Computed properties of HfPtZn2 (F-43m)

This crystal was modelled from HfPdZn2 (F-43m) by replacing Pd by Pt.

The geometry is from r2SCAN (our DFT code, 500 eV cutoff) under symmetry constraints. Values from the hybrid HSE06 (our DFT code), PBEsol (VASP) and the machine-learned potential MACE-MPA-0 follow a separate relaxation.

Computing times, on virtual CPUs of a shared AMD EPYC server
Method | k-points | One run
r2SCAN (our DFT code) | 10×10×10 | 33 s on 1 CPU
r2SCAN (GPAW) | 10×10×10 | not given
PBEsol (VASP) | 10×10×10 | not given
TM (VASP) | 10×10×10 | not given
r2SCAN (our DFT code, second run) | 10×10×10 | 22 s on 1 CPU
HSE06 (our DFT code) | 8×8×8 | 48 s on 4 CPUs
MACE-MPA-0 | n/a | under 1 s on 1 CPU
One run is the wall time to compute the 4-atom cell from scratch, at fixed geometry with those k-points, plus any analysis of its bands, orbitals and charges, which differs between methods.

The Fermi velocity is from interpolated bands, which at times puts it 10 to 20% too low. HSE06 tends to make a metal's bands too wide and its moments too large, so a GGA is often nearer to measurement. The density of states is a broadened average over interpolated bands, and can be 20% or more from the value at the Fermi level itself.

The crystal is cubic (F-43m). Its primitive cell in fractional coordinates:
a, b, c = 4.478, 4.478, 4.478 Å; α, β, γ = 60°, 60°, 60°
Zn 0.5 0.5 0.5
Zn 0.25 0.25 0.25
Pt 0.75 0.75 0.75
Hf 0 0 0

Formation energy (eV/atom): r2SCAN gives −0.612, HSE06 gives −0.651, PBEsol gives −0.578, MACE-MPA-0 gives −0.570
Volume per atom (Å³): r2SCAN gives 15.88, HSE06 gives 16.10, PBEsol gives 15.60, MACE-MPA-0 gives 16.30
Bulk modulus (GPa): HSE06 gives 148, PBEsol gives 160, MACE-MPA-0 gives 146
Density of states at E_F (states/eV per atom): r2SCAN gives 0.37, HSE06 gives 0.32, PBEsol gives 0.39
Shear modulus (GPa): HSE06 gives 31, PBEsol gives 25, MACE-MPA-0 gives 29
Highest phonon at Γ (cm⁻¹): r2SCAN gives 176, HSE06 gives 178, PBEsol gives 177, MACE-MPA-0 gives 167
Mean Fermi velocity (10⁵ m/s): r2SCAN gives 4.5, HSE06 gives 5.1, PBEsol gives 4.3

It has no band gap in r2SCAN. It has none in HSE06 either.

At 0 K, r2SCAN finds no imaginary vibration at the zone centre, though MACE-MPA-0 finds it unstable, with imaginary vibration in a supercell of 32 atoms (down to 45i cm⁻¹).